Computed properties of In2TiBr2I4 (C2/m)

This crystal was modelled from In2ZrBr2I4 (C2/m) by replacing Zr by Ti.

How was it computed?
Structure relaxed by HSE06 in the program VASP. Relaxed separately: r2SCAN (VASP) and PBEsol (VASP).

Computing times, on virtual CPUs of a shared Intel Xeon server
Method | k-points | One run
HSE06 (VASP) | 2×2×2 | 5 min on 12 CPUs
PBEsol (VASP) | 4×4×4 | 2.8 min on 2 CPUs
r2SCAN (VASP) | 4×4×4 | 5 min on 4 CPUs
One run is the wall time to compute the 9-atom cell from scratch, at fixed geometry with those k-points, plus any analysis of its bands, orbitals and charges, which differs between methods. Semilocal runs correct the energies, forces and stresses of HSE06 (VASP) for a coarse k-mesh, and a single run's time leaves them out.

A machine-learned potential finds that this structure, once disturbed, distorts and gains at least 23 meV per atom. Spin-orbit coupling is left out of the properties listed below, though the crystal holds I. The formation energy's elemental references include the Br2 molecule and the I2 molecule. The HSE06 k-mesh is coarse, which can put its gap about 0.05 eV off.

Where are the atoms?
The crystal is monoclinic (C2/m). Its primitive cell in JSON:
{"lattice_angstrom": [[6.5481, -3.9893, -0.8199], [6.5481, 3.9893, -0.8199], [-4.0166, 0.0, 6.9555]], "species": ["Br", "Br", "Ti", "In", "In", "I", "I", "I", "I"], "fractional": [[0.2265, 0.2265, 0.2978], [0.7735, 0.7735, 0.7022], [0.0, 0.0, 0.0], [0.242, 0.242, 0.763], [0.758, 0.758, 0.237], [0.7994, 0.2869, 0.8049], [0.2006, 0.7131, 0.1951], [0.7131, 0.2006, 0.1951], [0.2869, 0.7994, 0.8049]]}

What does the calculation predict?
Method | Band gap (eV) | Formation energy (eV/atom) | Volume per atom (Å³) | Harmonic-mean electron mass (m_e)
HSE06 | 1.60 | −0.896 | 37.46 | 1.367
r2SCAN | 0.92 | −0.994 | 36.31 | 1.443
PBEsol | 0.61 | −0.891 | 33.19 | 1.109

In HSE06 the gap is indirect; the conduction edge is mainly Ti d. The machine-learned potential MACE-MPA-0 has no result, as it relaxes the parent to another structure.